Relaxed structures: Cd2ZnSeTe2

In Cd2ZnSeTe2, one Se atom in 4 was replaced by N, S or As. All runs used one cell of 24 atoms, in which the atoms and the lattice relaxed.

N substituting for Se in Cd2ZnSeTe2 (P3m1), 1 in 4, relaxed in PBEsol (VASP):
{"group": "P3m1", "cell": {"a": 8.58, "c": 10.753}, "sites": [["Cd", "1a", 0, 0, 0.6119], ["Cd", "1b", "1/3", "2/3", 0.344], ["Cd", "3d", 0.0018, 0.5009, 0.6506], ["Cd", "3d", 0.2803, 0.1401, 0.3524], ["N", "1a", 0, 0, 0.4135], ["Se", "3d", 0.5045, 0.009, 0.4102], ["Te", "1b", "1/3", "2/3", 0.0768], ["Te", "1c", "2/3", "1/3", 0.7679], ["Te", "3d", 0.1598, 0.3195, 0.7563], ["Te", "3d", 0.3297, 0.1648, 0.0879], ["Zn", "1c", "2/3", "1/3", 0.0131], ["Zn", "3d", 0.1649, 0.3298, 0.0002]]}

S substituting for Se in Cd2ZnSeTe2 (P3m1), 1 in 4, relaxed in PBEsol (VASP):
{"group": "P3m1", "cell": {"a": 8.766, "c": 10.759}, "sites": [["Cd", "1a", 0, 0, 0.6483], ["Cd", "1b", "1/3", "2/3", 0.3383], ["Cd", "3d", 0.3245, 0.1623, 0.341], ["Cd", "3d", 0.5, 0.0001, 0.6585], ["S", "1a", 0, 0, 0.4136], ["Se", "3d", 0.5005, 0.0009, 0.4145], ["Te", "1b", "1/3", "2/3", 0.076], ["Te", "1c", "2/3", "1/3", 0.7617], ["Te", "3d", 0.1651, 0.3302, 0.7574], ["Te", "3d", 0.332, 0.166, 0.0795], ["Zn", "1c", "2/3", "1/3", 0.0056], ["Zn", "3d", 0.1662, 0.3323, 0.0012]]}

As substituting for Se in Cd2ZnSeTe2 (P3m1), 1 in 4, relaxed in PBEsol (VASP):
{"group": "P3m1", "cell": {"a": 8.742, "c": 10.869}, "sites": [["As", "1a", 0, 0, 0.4157], ["Cd", "1a", 0, 0, 0.6489], ["Cd", "1b", "1/3", "2/3", 0.3412], ["Cd", "3d", 0.0027, 0.5013, 0.654], ["Cd", "3d", 0.3229, 0.1614, 0.3402], ["Se", "3d", 0.5009, 0.0017, 0.414], ["Te", "1b", "1/3", "2/3", 0.0806], ["Te", "1c", "2/3", "1/3", 0.7567], ["Te", "3d", 0.1661, 0.3322, 0.7621], ["Te", "3d", 0.3356, 0.1678, 0.0783], ["Zn", "1c", "2/3", "1/3", 0.9987], ["Zn", "3d", 0.1665, 0.333, 0.0041]]}
